Relaxed structures: CdHg3S4

In CdHg3S4 at 0.5 GPa, every Hg atom was replaced by Be, Mg, Zn or Pb. Each began in the structure of CdHg3S4, and the atoms and the lattice relaxed at 0.5 GPa within its symmetry.

CdHg3S4 (R3m), at 0.5 GPa, relaxed in optB86b-vdW (VASP):
{"group": "R3m", "cell": {"a": 4.185, "c": 40.924}, "sites": [["Cd", "3a", 0, 0, 0.2497], ["Hg", "3a", 0, 0, 0.5006], ["Hg", "3a", 0, 0, 0.75], ["Hg", "3a", 0, 0, 0.9996], ["S", "3a", 0, 0, 0.0622], ["S", "3a", 0, 0, 0.3119], ["S", "3a", 0, 0, 0.5634], ["S", "3a", 0, 0, 0.8127]]}

CdHg3S4 (R3m), at 0.5 GPa, relaxed in r2SCAN+rVV10 (our DFT code):
{"group": "R3m", "cell": {"a": 4.152, "c": 40.597}, "sites": [["Cd", "3a", 0, 0, 0.7503], ["Hg", "3a", 0, 0, 0.0003], ["Hg", "3a", 0, 0, 0.2501], ["Hg", "3a", 0, 0, 0.4996], ["S", "3a", 0, 0, 0.1873], ["S", "3a", 0, 0, 0.4368], ["S", "3a", 0, 0, 0.688], ["S", "3a", 0, 0, 0.9377]]}

CdHg3S4 (R3m), at 0.5 GPa, relaxed in SCAN+rVV10 (VASP):
{"group": "R3m", "cell": {"a": 4.149, "c": 40.496}, "sites": [["Cd", "3a", 0, 0, 0.2499], ["Hg", "3a", 0, 0, 0.5003], ["Hg", "3a", 0, 0, 0.7498], ["Hg", "3a", 0, 0, 0.9996], ["S", "3a", 0, 0, 0.0623], ["S", "3a", 0, 0, 0.3123], ["S", "3a", 0, 0, 0.5632], ["S", "3a", 0, 0, 0.8126]]}

CdHg3S4 (R3m), at 0.5 GPa, relaxed in HSE12 (our DFT code):
{"group": "R3m", "cell": {"a": 4.163, "c": 40.746}, "sites": [["Cd", "3a", 0, 0, 0.7502], ["Hg", "3a", 0, 0, 0.0002], ["Hg", "3a", 0, 0, 0.25], ["Hg", "3a", 0, 0, 0.4997], ["S", "3a", 0, 0, 0.1874], ["S", "3a", 0, 0, 0.437], ["S", "3a", 0, 0, 0.6878], ["S", "3a", 0, 0, 0.9376]]}

CdBe3S4 (R3m), at 0.5 GPa, relaxed in r2SCAN (our DFT code):
{"group": "R3m", "cell": {"a": 3.576, "c": 36.225}, "sites": [["Be", "3a", 0, 0, 0.2496], ["Be", "3a", 0, 0, 0.5068], ["Be", "3a", 0, 0, 0.9926], ["Cd", "3a", 0, 0, 0.7465], ["S", "3a", 0, 0, 0.192], ["S", "3a", 0, 0, 0.4497], ["S", "3a", 0, 0, 0.6778], ["S", "3a", 0, 0, 0.935]]}

CdBe3S4 (R3m), at 0.5 GPa, relaxed in PBEsol (our DFT code):
{"group": "R3m", "cell": {"a": 3.549, "c": 35.956}, "sites": [["Be", "3a", 0, 0, 0.0072], ["Be", "3a", 0, 0, 0.4931], ["Be", "3a", 0, 0, 0.7503], ["Cd", "3a", 0, 0, 0.2536], ["S", "3a", 0, 0, 0.065], ["S", "3a", 0, 0, 0.3222], ["S", "3a", 0, 0, 0.5504], ["S", "3a", 0, 0, 0.8081]]}

CdBe3S4 (R3m), at 0.5 GPa, relaxed in r2SCAN+rVV10 (our DFT code):
{"group": "R3m", "cell": {"a": 3.563, "c": 36.155}, "sites": [["Be", "3a", 0, 0, 0.0074], ["Be", "3a", 0, 0, 0.4932], ["Be", "3a", 0, 0, 0.7504], ["Cd", "3a", 0, 0, 0.2536], ["S", "3a", 0, 0, 0.0649], ["S", "3a", 0, 0, 0.3222], ["S", "3a", 0, 0, 0.5503], ["S", "3a", 0, 0, 0.808]]}

CdBe3S4 (R3m), at 0.5 GPa, relaxed in HSE12 (our DFT code):
{"group": "R3m", "cell": {"a": 3.567, "c": 36.09}, "sites": [["Be", "3a", 0, 0, 0.0075], ["Be", "3a", 0, 0, 0.4931], ["Be", "3a", 0, 0, 0.7504], ["Cd", "3a", 0, 0, 0.2533], ["S", "3a", 0, 0, 0.065], ["S", "3a", 0, 0, 0.3222], ["S", "3a", 0, 0, 0.5503], ["S", "3a", 0, 0, 0.808]]}

CdBe3S4 (R3m), at 0.5 GPa, relaxed in HSE06 (VASP):
{"group": "R3m", "cell": {"a": 3.57, "c": 36.131}, "sites": [["Be", "3a", 0, 0, 0.0076], ["Be", "3a", 0, 0, 0.493], ["Be", "3a", 0, 0, 0.7504], ["Cd", "3a", 0, 0, 0.2534], ["S", "3a", 0, 0, 0.0651], ["S", "3a", 0, 0, 0.3224], ["S", "3a", 0, 0, 0.5501], ["S", "3a", 0, 0, 0.8079]]}

CdMg3S4 (R3m), at 0.5 GPa, relaxed in r2SCAN (our DFT code):
{"group": "R3m", "cell": {"a": 4.031, "c": 39.499}, "sites": [["Cd", "3a", 0, 0, 0.7492], ["Mg", "3a", 0, 0, 0.2502], ["Mg", "3a", 0, 0, 0.5017], ["Mg", "3a", 0, 0, 0.9988], ["S", "3a", 0, 0, 0.1883], ["S", "3a", 0, 0, 0.4399], ["S", "3a", 0, 0, 0.6851], ["S", "3a", 0, 0, 0.9369]]}

CdMg3S4 (R3m), at 0.5 GPa, relaxed in PBEsol (our DFT code):
{"group": "R3m", "cell": {"a": 4.019, "c": 39.286}, "sites": [["Cd", "3a", 0, 0, 0.7493], ["Mg", "3a", 0, 0, 0.2502], ["Mg", "3a", 0, 0, 0.5014], ["Mg", "3a", 0, 0, 0.9991], ["S", "3a", 0, 0, 0.1881], ["S", "3a", 0, 0, 0.4394], ["S", "3a", 0, 0, 0.6854], ["S", "3a", 0, 0, 0.937]]}

CdMg3S4 (R3m), at 0.5 GPa, relaxed in r2SCAN+rVV10 (our DFT code):
{"group": "R3m", "cell": {"a": 4.019, "c": 39.382}, "sites": [["Cd", "3a", 0, 0, 0.7492], ["Mg", "3a", 0, 0, 0.2501], ["Mg", "3a", 0, 0, 0.5017], ["Mg", "3a", 0, 0, 0.9989], ["S", "3a", 0, 0, 0.1882], ["S", "3a", 0, 0, 0.4399], ["S", "3a", 0, 0, 0.6851], ["S", "3a", 0, 0, 0.9369]]}

CdMg3S4 (R3m), at 0.5 GPa, relaxed in HSE12 (our DFT code):
{"group": "R3m", "cell": {"a": 4.029, "c": 39.447}, "sites": [["Cd", "3a", 0, 0, 0.2507], ["Mg", "3a", 0, 0, 0.0012], ["Mg", "3a", 0, 0, 0.4983], ["Mg", "3a", 0, 0, 0.7499], ["S", "3a", 0, 0, 0.0631], ["S", "3a", 0, 0, 0.3149], ["S", "3a", 0, 0, 0.5601], ["S", "3a", 0, 0, 0.8118]]}

CdMg3S4 (R3m), at 0.5 GPa, relaxed in HSE06 (VASP):
{"group": "R3m", "cell": {"a": 4.032, "c": 39.48}, "sites": [["Cd", "3a", 0, 0, 0.7493], ["Mg", "3a", 0, 0, 0.2502], ["Mg", "3a", 0, 0, 0.5018], ["Mg", "3a", 0, 0, 0.9987], ["S", "3a", 0, 0, 0.1883], ["S", "3a", 0, 0, 0.4401], ["S", "3a", 0, 0, 0.6849], ["S", "3a", 0, 0, 0.9368]]}

CdZn3S4 (R3m), at 0.5 GPa, relaxed in r2SCAN (our DFT code):
{"group": "R3m", "cell": {"a": 3.873, "c": 38.397}, "sites": [["Cd", "3a", 0, 0, 0.2515], ["S", "3a", 0, 0, 0.0639], ["S", "3a", 0, 0, 0.3172], ["S", "3a", 0, 0, 0.5569], ["S", "3a", 0, 0, 0.8106], ["Zn", "3a", 0, 0, 0.0034], ["Zn", "3a", 0, 0, 0.4965], ["Zn", "3a", 0, 0, 0.75]]}

CdZn3S4 (R3m), at 0.5 GPa, relaxed in PBEsol (our DFT code):
{"group": "R3m", "cell": {"a": 3.847, "c": 38.109}, "sites": [["Cd", "3a", 0, 0, 0.7484], ["S", "3a", 0, 0, 0.1893], ["S", "3a", 0, 0, 0.443], ["S", "3a", 0, 0, 0.6829], ["S", "3a", 0, 0, 0.9361], ["Zn", "3a", 0, 0, 0.25], ["Zn", "3a", 0, 0, 0.5034], ["Zn", "3a", 0, 0, 0.9968]]}

CdZn3S4 (R3m), at 0.5 GPa, relaxed in r2SCAN+rVV10 (our DFT code):
{"group": "R3m", "cell": {"a": 3.856, "c": 38.266}, "sites": [["Cd", "3a", 0, 0, 0.2516], ["S", "3a", 0, 0, 0.0639], ["S", "3a", 0, 0, 0.3172], ["S", "3a", 0, 0, 0.5568], ["S", "3a", 0, 0, 0.8106], ["Zn", "3a", 0, 0, 0.0034], ["Zn", "3a", 0, 0, 0.4965], ["Zn", "3a", 0, 0, 0.75]]}

CdZn3S4 (R3m), at 0.5 GPa, relaxed in HSE12 (our DFT code):
{"group": "R3m", "cell": {"a": 3.892, "c": 38.476}, "sites": [["Cd", "3a", 0, 0, 0.7488], ["S", "3a", 0, 0, 0.1892], ["S", "3a", 0, 0, 0.4426], ["S", "3a", 0, 0, 0.6832], ["S", "3a", 0, 0, 0.9361], ["Zn", "3a", 0, 0, 0.25], ["Zn", "3a", 0, 0, 0.5032], ["Zn", "3a", 0, 0, 0.9969]]}

CdZn3S4 (R3m), at 0.5 GPa, relaxed in HSE06 (VASP):
{"group": "R3m", "cell": {"a": 3.898, "c": 38.542}, "sites": [["Cd", "3a", 0, 0, 0.2513], ["S", "3a", 0, 0, 0.0639], ["S", "3a", 0, 0, 0.3169], ["S", "3a", 0, 0, 0.5573], ["S", "3a", 0, 0, 0.8108], ["Zn", "3a", 0, 0, 0.0032], ["Zn", "3a", 0, 0, 0.4967], ["Zn", "3a", 0, 0, 0.75]]}

CdPb3S4 (R3m), at 0.5 GPa, relaxed in r2SCAN (our DFT code):
{"group": "R3m", "cell": {"a": 4.134, "c": 51.295}, "sites": [["Cd", "3a", 0, 0, 0.749], ["Pb", "3a", 0, 0, 0.0039], ["Pb", "3a", 0, 0, 0.2483], ["Pb", "3a", 0, 0, 0.4929], ["S", "3a", 0, 0, 0.1866], ["S", "3a", 0, 0, 0.4302], ["S", "3a", 0, 0, 0.6971], ["S", "3a", 0, 0, 0.9419]]}

CdPb3S4 (R3m), at 0.5 GPa, relaxed in PBEsol (our DFT code):
{"group": "R3m", "cell": {"a": 4.115, "c": 50.106}, "sites": [["Cd", "3a", 0, 0, 0.2509], ["Pb", "3a", 0, 0, 0.5073], ["Pb", "3a", 0, 0, 0.7521], ["Pb", "3a", 0, 0, 0.9967], ["S", "3a", 0, 0, 0.0578], ["S", "3a", 0, 0, 0.3029], ["S", "3a", 0, 0, 0.5693], ["S", "3a", 0, 0, 0.8129]]}

CdPb3S4 (R3m), at 0.5 GPa, relaxed in optB86b-vdW (VASP):
{"group": "R3m", "cell": {"a": 4.138, "c": 50.523}, "sites": [["Cd", "3a", 0, 0, 0.749], ["Pb", "3a", 0, 0, 0.0029], ["Pb", "3a", 0, 0, 0.2476], ["Pb", "3a", 0, 0, 0.4926], ["S", "3a", 0, 0, 0.1873], ["S", "3a", 0, 0, 0.4312], ["S", "3a", 0, 0, 0.697], ["S", "3a", 0, 0, 0.9423]]}

CdPb3S4 (R3m), at 0.5 GPa, relaxed in r2SCAN+rVV10 (our DFT code):
{"group": "R3m", "cell": {"a": 4.094, "c": 51.076}, "sites": [["Cd", "3a", 0, 0, 0.7488], ["Pb", "3a", 0, 0, 0.0035], ["Pb", "3a", 0, 0, 0.248], ["Pb", "3a", 0, 0, 0.4927], ["S", "3a", 0, 0, 0.1869], ["S", "3a", 0, 0, 0.4307], ["S", "3a", 0, 0, 0.6973], ["S", "3a", 0, 0, 0.9422]]}

CdPb3S4 (R3m), at 0.5 GPa, relaxed in SCAN+rVV10 (VASP):
{"group": "R3m", "cell": {"a": 4.092, "c": 51.051}, "sites": [["Cd", "3a", 0, 0, 0.7493], ["Pb", "3a", 0, 0, 0.0037], ["Pb", "3a", 0, 0, 0.2477], ["Pb", "3a", 0, 0, 0.4925], ["S", "3a", 0, 0, 0.1866], ["S", "3a", 0, 0, 0.4308], ["S", "3a", 0, 0, 0.6974], ["S", "3a", 0, 0, 0.942]]}

CdPb3S4 (R3m), at 0.5 GPa, relaxed in HSE12 (our DFT code):
{"group": "R3m", "cell": {"a": 4.141, "c": 51.428}, "sites": [["Cd", "3a", 0, 0, 0.2508], ["Pb", "3a", 0, 0, 0.5068], ["Pb", "3a", 0, 0, 0.7514], ["Pb", "3a", 0, 0, 0.9957], ["S", "3a", 0, 0, 0.0583], ["S", "3a", 0, 0, 0.3031], ["S", "3a", 0, 0, 0.5702], ["S", "3a", 0, 0, 0.8137]]}

CdPb3S4 (R3m), at 0.5 GPa, relaxed in HSE06 (VASP):
{"group": "R3m", "cell": {"a": 4.163, "c": 51.038}, "sites": [["Cd", "3a", 0, 0, 0.7492], ["Pb", "3a", 0, 0, 0.004], ["Pb", "3a", 0, 0, 0.2485], ["Pb", "3a", 0, 0, 0.4932], ["S", "3a", 0, 0, 0.1864], ["S", "3a", 0, 0, 0.4302], ["S", "3a", 0, 0, 0.6967], ["S", "3a", 0, 0, 0.9417]]}
